Relaxed structures: Fe2S3O12

Biaxial strain was applied to Fe2S3O12 in the (0001) plane. Positive strain is tensile. The atoms and the rest of the lattice relaxed, so that the only stress is the imposed one.

Fe2S3O12 (R-3), spin-polarized, relaxed in PBEsol (VASP):
{"group": "R-3", "cell": {"a": 8.281, "c": 22.385}, "sites": [["Fe", "6c", 0, 0, 0.1443], ["Fe", "6c", 0, 0, 0.3509], ["O", "18f", 0.0121, 0.2047, 0.1939], ["O", "18f", 0.029, 0.8253, 0.0901], ["O", "18f", 0.0798, 0.8519, 0.3997], ["O", "18f", 0.0813, 0.8573, 0.7016], ["S", "18f", 0.0034, 0.7137, 0.7492]]}

Fe2S3O12 (R-3), -2% biaxial strain in the (0001) plane, spin-polarized, relaxed in PBEsol (VASP):
{"group": "R-3", "cell": {"a": 8.116, "c": 22.772}, "sites": [["Fe", "6c", 0, 0, 0.1453], ["Fe", "6c", 0, 0, 0.3484], ["O", "18f", 0.0158, 0.8072, 0.1945], ["O", "18f", 0.0406, 0.2096, 0.0907], ["O", "18f", 0.0871, 0.23, 0.3974], ["O", "18f", 0.0908, 0.2288, 0.7037], ["S", "18f", 0.0023, 0.2907, 0.7491]]}

Fe2S3O12 (R-3), -1% biaxial strain in the (0001) plane, spin-polarized, relaxed in PBEsol (VASP):
{"group": "R-3", "cell": {"a": 8.198, "c": 22.577}, "sites": [["Fe", "6c", 0, 0, 0.1448], ["Fe", "6c", 0, 0, 0.3496], ["O", "18f", 0.0137, 0.8072, 0.1942], ["O", "18f", 0.0348, 0.2067, 0.0904], ["O", "18f", 0.0837, 0.2291, 0.3985], ["O", "18f", 0.0863, 0.2264, 0.7027], ["S", "18f", 0.0029, 0.2901, 0.7491]]}

Fe2S3O12 (R-3), +1% biaxial strain in the (0001) plane, spin-polarized, relaxed in PBEsol (VASP):
{"group": "R-3", "cell": {"a": 8.364, "c": 22.179}, "sites": [["Fe", "6c", 0, 0, 0.1438], ["Fe", "6c", 0, 0, 0.3521], ["O", "18f", 0.0101, 0.8074, 0.1936], ["O", "18f", 0.0231, 0.2005, 0.0897], ["O", "18f", 0.0753, 0.2259, 0.4013], ["O", "18f", 0.0753, 0.2216, 0.7004], ["S", "18f", 0.0037, 0.2895, 0.7493]]}

Fe2S3O12 (R-3), +2% biaxial strain in the (0001) plane, spin-polarized, relaxed in PBEsol (VASP):
{"group": "R-3", "cell": {"a": 8.447, "c": 21.97}, "sites": [["Fe", "6c", 0, 0, 0.1433], ["Fe", "6c", 0, 0, 0.3534], ["O", "18f", 0.0086, 0.8076, 0.1933], ["O", "18f", 0.0168, 0.197, 0.0893], ["O", "18f", 0.0682, 0.2189, 0.6991], ["O", "18f", 0.0698, 0.2233, 0.4031], ["S", "18f", 0.0038, 0.2894, 0.7494]]}

Fe2S3O12 (R-3), +2% biaxial strain in the (0001) plane, other dimensions held, spin-polarized, relaxed in PBEsol (VASP):
{"group": "R-3", "cell": {"a": 8.447, "c": 22.385}, "sites": [["Fe", "6c", 0, 0, 0.1448], ["Fe", "6c", 0, 0, 0.3518], ["O", "18f", 0.0126, 0.195, 0.0911], ["O", "18f", 0.0167, 0.8128, 0.1946], ["O", "18f", 0.0657, 0.2216, 0.4015], ["O", "18f", 0.0693, 0.2189, 0.7003], ["S", "18f", 0.0032, 0.2887, 0.7494]]}
